Relaxed structures: K2InBiBr6

In K2InBiBr6, a fraction x of the Br atoms was replaced by I. Every composition used one cell of 10 atoms with 6 of these sites, and the atoms and the lattice relaxed.

K2InBiBr6 (R3), relaxed in HSE06 (our DFT code):
{"group": "R3", "cell": {"a": 8.087, "c": 21.165}, "sites": [["Bi", "3a", 0, 0, 0.698], ["Br", "9b", 0.0127, 0.3959, 0.4381], ["Br", "9b", 0.0696, 0.6974, 0.2806], ["In", "3a", 0, 0, 0.2056], ["K", "3a", 0, 0, 0.0007], ["K", "3a", 0, 0, 0.492]]}

K2InBiBr6 (R3), relaxed in LDA (CP2K):
{"group": "R3", "cell": {"a": 7.879, "c": 19.866}, "sites": [["Bi", "3a", 0, 0, 0.3002], ["Br", "9b", 0.0004, 0.3914, 0.5571], ["Br", "9b", 0.0259, 0.7297, 0.39], ["In", "3a", 0, 0, 0.7929], ["K", "3a", 0, 0, 0.0013], ["K", "3a", 0, 0, 0.5119]]}

K2InBiIBr5 (P1), relaxed in r2SCAN (our DFT code):
10
Lattice="4.0594 2.5565 7.1123 -3.8916 2.478 7.0415 0.016 -4.6854 6.9612" pbc="T T T"
K 0.031 0.031 0.086
Bi 0.096 0.14 6.402
Br -2.214 -0.144 8.094
Br 1.329 -1.779 8.203
Br 0.957 2.223 8.213
K -0.126 0.184 10.696
I 3.298 0.371 11.677
Br -1.377 -2.64 11.819
Br -1.34 3.008 11.98
In 0.163 0.159 16.742

K2InBiI4Br2 (P1), relaxed in PBEsol (our DFT code):
10
Lattice="4.2231 2.1105 7.0882 -4.2707 2.1375 7.1065 -0.0001 -4.8651 7.3039" pbc="T T T"
Bi -0.037 -0.198 6.498
K 4.001 2.117 7.157
I 1.633 -2.078 8.268
Br 0.918 1.853 8.294
I -2.423 -0.522 8.398
K 0.22 -0.249 10.945
I -1.908 2.44 11.749
I -1.706 -3.106 12.119
Br 3.308 -0.387 12.109
In 0.003 -0.505 17.168

K2InBiI4Br2 (P1), relaxed in r2SCAN (our DFT code):
10
Lattice="4.2653 2.1529 7.2195 -4.3348 2.1935 7.2469 -0.0002 -4.9084 7.4229" pbc="T T T"
Bi -0.05 -0.183 6.628
K 4.039 2.159 7.238
I 1.587 -2.106 8.436
Br 0.948 1.89 8.427
I -2.471 -0.455 8.534
K 0.222 -0.21 11.122
I -1.943 2.441 12.022
I -1.681 -3.083 12.355
Br 3.309 -0.32 12.355
In -0.006 -0.479 17.457

K2InBiI4Br2 (P1), relaxed in LDA (CP2K):
10
Lattice="4.1901 2.0887 6.9344 -4.1881 2.0844 6.9326 -0.0009 -4.7972 7.1409" pbc="T T T"
Bi -0.021 -0.203 6.341
K 3.964 2.09 6.966
I 1.597 -2.116 8.107
Br 1.007 1.791 8.167
I -2.406 -0.445 8.253
K 0.234 -0.27 10.705
I -1.814 2.384 11.436
I -1.666 -2.999 11.832
Br 3.242 -0.409 11.822
In 0.059 -0.51 16.74

K2InBiI5Br (P1), relaxed in PBEsol (our DFT code):
10
Lattice="4.2636 2.3249 7.1608 -4.2043 2.2871 7.1394 -0.0033 -4.9064 7.2482" pbc="T T T"
Bi 0.022 -0.062 6.534
K 4.08 2.339 7.307
I 1.591 -2.017 8.326
I -2.408 -0.426 8.383
Br 0.963 1.988 8.369
K 0.081 -0.098 10.929
I -1.727 2.753 11.91
I 3.431 -0.114 11.98
I -1.647 -2.979 12.136
In 0.128 -0.367 17.125

K2InBiI5Br (P1), relaxed in r2SCAN (our DFT code):
10
Lattice="4.3227 2.3713 7.3017 -4.2455 2.3363 7.2686 0.0083 -4.972 7.3735" pbc="T T T"
Bi 0.026 -0.053 6.664
K 4.137 2.389 7.403
I 1.571 -2.059 8.483
I -2.429 -0.356 8.531
Br 1.011 2.009 8.507
K 0.097 -0.083 11.095
I 3.437 -0.058 12.244
I -1.713 2.75 12.176
I -1.587 -2.986 12.374
In 0.152 -0.358 17.421

K2InBiI6 (R3), relaxed in LDA (CP2K):
{"group": "R3", "cell": {"a": 8.378, "c": 21.227}, "sites": [["Bi", "3a", 0, 0, 0.3023], ["I", "9b", 0.0263, 0.6325, 0.0572], ["I", "9b", 0.0624, 0.3362, 0.889], ["In", "3a", 0, 0, 0.7962], ["K", "3a", 0, 0, 0.5108], ["K", "3a", 0, 0, 0.9998]]}
